Relaxed structures: Hf3ZrN

In Hf3ZrN, a fraction x of the Zr atoms was replaced by Ti. Every composition used one cell of 10 atoms with 2 of these sites, and the atoms and the lattice relaxed.

Hf3ZrN (Pm-3m), relaxed in PBEsol (our DFT code):
{"group": "Pm-3m", "cell": {"a": 4.467}, "sites": [["Hf", "3c", 0, 0.5, 0.5], ["N", "1b", 0.5, 0.5, 0.5], ["Zr", "1a", 0, 0, 0]]}

Hf3ZrN (Pm-3m), relaxed in AM05 (Quantum ESPRESSO):
{"group": "Pm-3m", "cell": {"a": 4.468}, "sites": [["Hf", "3c", 0, 0.5, 0.5], ["N", "1b", 0.5, 0.5, 0.5], ["Zr", "1a", 0, 0, 0]]}

Hf3ZrN (Pm-3m), relaxed in MS-B86bl (VASP):
{"group": "Pm-3m", "cell": {"a": 4.493}, "sites": [["Hf", "3c", 0, 0.5, 0.5], ["N", "1b", 0.5, 0.5, 0.5], ["Zr", "1a", 0, 0, 0]]}

Hf3ZrN (Pm-3m), relaxed in r2SCAN+D3(BJ) (our DFT code):
{"group": "Pm-3m", "cell": {"a": 4.49}, "sites": [["Hf", "3c", 0, 0.5, 0.5], ["N", "1b", 0.5, 0.5, 0.5], ["Zr", "1a", 0, 0, 0]]}

Hf3ZrN (Pm-3m), relaxed in HSE06 (our DFT code):
{"group": "Pm-3m", "cell": {"a": 4.518}, "sites": [["Hf", "3c", 0, 0.5, 0.5], ["N", "1b", 0.5, 0.5, 0.5], ["Zr", "1a", 0, 0, 0]]}

Hf3ZrN (Pm-3m), relaxed in HISS (our DFT code):
{"group": "Pm-3m", "cell": {"a": 4.518}, "sites": [["Hf", "3c", 0, 0.5, 0.5], ["N", "1b", 0.5, 0.5, 0.5], ["Zr", "1a", 0, 0, 0]]}

Hf6ZrTiN2 (Fm-3m), relaxed in PBEsol (our DFT code):
{"group": "Fm-3m", "cell": {"a": 8.874}, "sites": [["Hf", "24d", 0, 0.25, 0.25], ["N", "8c", 0.25, 0.25, 0.25], ["Ti", "4a", 0, 0, 0], ["Zr", "4b", 0, 0, 0.5]]}

Hf6ZrTiN2 (Fm-3m), relaxed in AM05 (Quantum ESPRESSO):
{"group": "Fm-3m", "cell": {"a": 8.874}, "sites": [["Hf", "24d", 0, 0.25, 0.25], ["N", "8c", 0.25, 0.25, 0.25], ["Ti", "4a", 0, 0, 0], ["Zr", "4b", 0, 0, 0.5]]}

Hf6ZrTiN2 (Fm-3m), relaxed in MS-B86bl (VASP):
{"group": "Fm-3m", "cell": {"a": 8.924}, "sites": [["Hf", "24d", 0, 0.25, 0.25], ["N", "8c", 0.25, 0.25, 0.25], ["Ti", "4a", 0, 0, 0], ["Zr", "4b", 0, 0, 0.5]]}

Hf6ZrTiN2 (Fm-3m), relaxed in r2SCAN+D3(BJ) (our DFT code):
{"group": "Fm-3m", "cell": {"a": 8.915}, "sites": [["Hf", "24d", 0, 0.25, 0.25], ["N", "8c", 0.25, 0.25, 0.25], ["Ti", "4a", 0, 0, 0], ["Zr", "4b", 0, 0, 0.5]]}

Hf6ZrTiN2 (Fm-3m), relaxed in HSE06 (our DFT code):
{"group": "Fm-3m", "cell": {"a": 8.97}, "sites": [["Hf", "24d", 0, 0.25, 0.25], ["N", "8c", 0.25, 0.25, 0.25], ["Ti", "4a", 0, 0, 0], ["Zr", "4b", 0, 0, 0.5]]}

Hf6ZrTiN2 (Fm-3m), relaxed in HISS (our DFT code):
{"group": "Fm-3m", "cell": {"a": 8.97}, "sites": [["Hf", "24d", 0, 0.25, 0.25], ["N", "8c", 0.25, 0.25, 0.25], ["Ti", "4a", 0, 0, 0], ["Zr", "4b", 0, 0, 0.5]]}

Hf3TiN (Pm-3m), relaxed in PBEsol (our DFT code):
{"group": "Pm-3m", "cell": {"a": 4.403}, "sites": [["Hf", "3c", 0, 0.5, 0.5], ["N", "1b", 0.5, 0.5, 0.5], ["Ti", "1a", 0, 0, 0]]}

Hf3TiN (Pm-3m), relaxed in AM05 (Quantum ESPRESSO):
{"group": "Pm-3m", "cell": {"a": 4.404}, "sites": [["Hf", "3c", 0, 0.5, 0.5], ["N", "1b", 0.5, 0.5, 0.5], ["Ti", "1a", 0, 0, 0]]}

Hf3TiN (Pm-3m), relaxed in MS-B86bl (VASP):
{"group": "Pm-3m", "cell": {"a": 4.428}, "sites": [["Hf", "3c", 0, 0.5, 0.5], ["N", "1b", 0.5, 0.5, 0.5], ["Ti", "1a", 0, 0, 0]]}

Hf3TiN (Pm-3m), relaxed in r2SCAN+D3(BJ) (our DFT code):
{"group": "Pm-3m", "cell": {"a": 4.421}, "sites": [["Hf", "3c", 0, 0.5, 0.5], ["N", "1b", 0.5, 0.5, 0.5], ["Ti", "1a", 0, 0, 0]]}

Hf3TiN (Pm-3m), relaxed in HSE06 (our DFT code):
{"group": "Pm-3m", "cell": {"a": 4.448}, "sites": [["Hf", "3c", 0, 0.5, 0.5], ["N", "1b", 0.5, 0.5, 0.5], ["Ti", "1a", 0, 0, 0]]}
